Trigonal TiV3O6 from first principles

The starting structure is that of V2O3 (R-3c), with 1/4 of the V replaced by Ti in one ordered arrangement.

Method
Quantum ESPRESSO relaxed the cell in PBE, with GBRV 1.5 ultrasoft PBE pseudopotentials, cutoffs of 45 Ry for the orbitals and 360 Ry for the density, and Gaussian smearing of 0.1 eV. That geometry also served for PBEsol+U (VASP; U = 3 eV on Ti d, U = 3.1 eV on V d, U = 3 eV on Cr d).

Computing times, on virtual CPUs of a shared server
Method | k-points | One run
PBE (Quantum ESPRESSO) | 6×6×6 | 5.2 min on 8 CPUs
PBEsol+U (VASP) | 6×6×6 | not given
One run is the wall time to compute the 10-atom cell from scratch, at fixed geometry with those k-points, plus any analysis of its bands, orbitals and charges, which differs between methods.

The density of states is a broadened average over interpolated bands, and can be 20% or more from the value at the Fermi level itself. PBE often misses the gap of magnetic compounds like this one. The spins were started parallel, and another order may lie lower.

Structure
The crystal is trigonal (R3m). Its primitive cell in fractional coordinates:
a, b, c = 7.136, 7.136, 7.136 Å; α, β, γ = 50.51°, 50.51°, 50.51°
O 0.7422 0.248 0.248
O 0.7569 0.2509 0.7569
O 0.7569 0.7569 0.2509
O 0.2509 0.7569 0.7569
O 0.248 0.7422 0.248
O 0.248 0.248 0.7422
Ti 0.567 0.567 0.567
V 0.9411 0.9411 0.9411
V 0.424 0.424 0.424
V 0.0651 0.0651 0.0651

Properties
Property | PBE | PBEsol+U
Formation energy (eV/atom) | −2.140 | n/a
Spin moment per atom (μB) | 0.08 | 0.30
Volume per atom (Å³) | 19.94 | n/a
Density of states at E_F (states/eV per atom) | 0.40 | 0.39

It has no band gap in PBE, and the states at the Fermi level are mainly V d. The machine-learned potential CHGNet 0.3.0 has no result, as it relaxes the crystal to another structure.